CrPd3Au (C2/c)

The starting structure is a calculated one from the Alexandria database (agm005760716).

PBEsol: plane-wave DFT (VASP), gave the structure
r2SCAN: meta-GGA DFT (VASP), at the PBEsol geometry
r2SCAN-L: meta-GGA DFT (VASP), at the PBEsol geometry

Computing times, on virtual CPUs of a shared AMD EPYC server
Method | k-points | One run
PBEsol (VASP) | 7×7×7 | 6 min on 16 CPUs
r2SCAN (VASP) | 7×7×7 | 8.7 min on 12 CPUs
r2SCAN-L (VASP) | 7×7×7 | 36 min on 12 CPUs
One run is the wall time to compute the 10-atom cell from scratch, at fixed geometry with those k-points, plus any analysis of its bands, orbitals and charges, which differs between methods.

r2SCAN-L is an orbital-free form of r2SCAN, which takes the density's Laplacian in place of the kinetic energy density. The density of states is a broadened average over interpolated bands, and can be 20% or more from the value at the Fermi level itself. The spins were started parallel.

Monoclinic, C2/c (No. 15), with a = 4.762 Å, b = 13.832 Å, c = 4.751 Å, β = 108.6°
Cr 4e (0, 0.1471, 3/4)
Pd 4e (0, 0.4486, 1/4), 4e (0, 0.2498, 1/4), 4e (0, 0.0504, 1/4)
Au 4e (0, 0.6508, 1/4)

Property | PBEsol | r2SCAN | r2SCAN-L
Formation energy (eV/atom) | −0.025 | n/a | n/a
Spin moment per atom (μB) | 0.68 | 0.76 | 0.72
Volume per atom (Å³) | 14.83 | n/a | n/a
Density of states at E_F (states/eV per atom) | 1.20 | 1.00 | 1.05

It has no band gap in PBEsol, and the states at the Fermi level are mainly Pd d and Cr d.

In PBEsol an antiparallel order lies 146 meV per Cr atom lower.